Computed properties of ScAlSi (I4/mmm)

This crystal was modelled from ScAlGe (I4/mmm) by replacing Ge by Si.

The geometry is from r2SCAN (our DFT code, 500 eV cutoff) under symmetry constraints. Values from PBEsol (our DFT code) follow a separate relaxation.

Computing times, on virtual CPUs of a shared Intel Xeon server
Method | k-points | One run
r2SCAN (our DFT code) | 10×10×10 | 85 s on 1 CPU
PBEsol (our DFT code) | 10×10×10 | 52 s on 1 CPU
r2SCAN+rVV10 (VASP) | 10×10×10 | not given
HSE06 (our DFT code) | 8×8×8 | 1.7 min on 4 CPUs
One run is the wall time to compute the 6-atom cell from scratch, at fixed geometry with those k-points, plus any analysis of its bands, orbitals and charges, which differs between methods.

The plasma energy is the unscreened one, from the bands' slopes on the Fermi surface, which was sampled on a fine grid of its own, and not on the k-mesh. It is not the plasmon's energy, which is shifted by transitions between bands. Among metals that have been measured, Drude fits to optical data mostly come within 10% of such values for simple and noble metals. They are up to about 40% lower for transition metals and their compounds, and lower still for strongly correlated ones. The mean over directions is a root mean square. The resistivity is only the part that phonons cause in a perfect, ordered crystal, by the Boltzmann equation with harmonic phonons and no thermal expansion. In tests, half of 74 compounds measured 1.1 to 2 times r2SCAN's value, or 1.2 to 2.1 times PBEsol's, in part from their defects. A quarter measured more, carbides often several times as much, and a few about a third less than was computed. The mean over directions is the inverse of the mean conductivity, and is near a polycrystal's value.

data_ScAlSi
_symmetry_space_group_name_H-M 'I4/mmm'
_symmetry_Int_Tables_number 139
_cell_length_a 3.896
_cell_length_b 3.896
_cell_length_c 13.606
_cell_angle_alpha 90
_cell_angle_beta 90
_cell_angle_gamma 90
loop_
_atom_site_label
_atom_site_fract_x
_atom_site_fract_y
_atom_site_fract_z
Al1 0 0.5 0
Sc1 0 0 0.1644
Si1 0 0 0.365

At 0 K, r2SCAN finds no imaginary vibration in a supercell of 384 atoms.

Method | Formation energy (eV/atom) | Volume per atom (Å³) | Resistivity from phonons at 300 K (mean over directions), in μΩ cm | Drude plasma energy (mean over directions), in eV
r2SCAN | −0.607 | 17.21 | 19.8 | 4.38
PBEsol | −0.617 | 16.92 | 20.3 | 4.28

It has no band gap in r2SCAN. It has none in HSE06 either.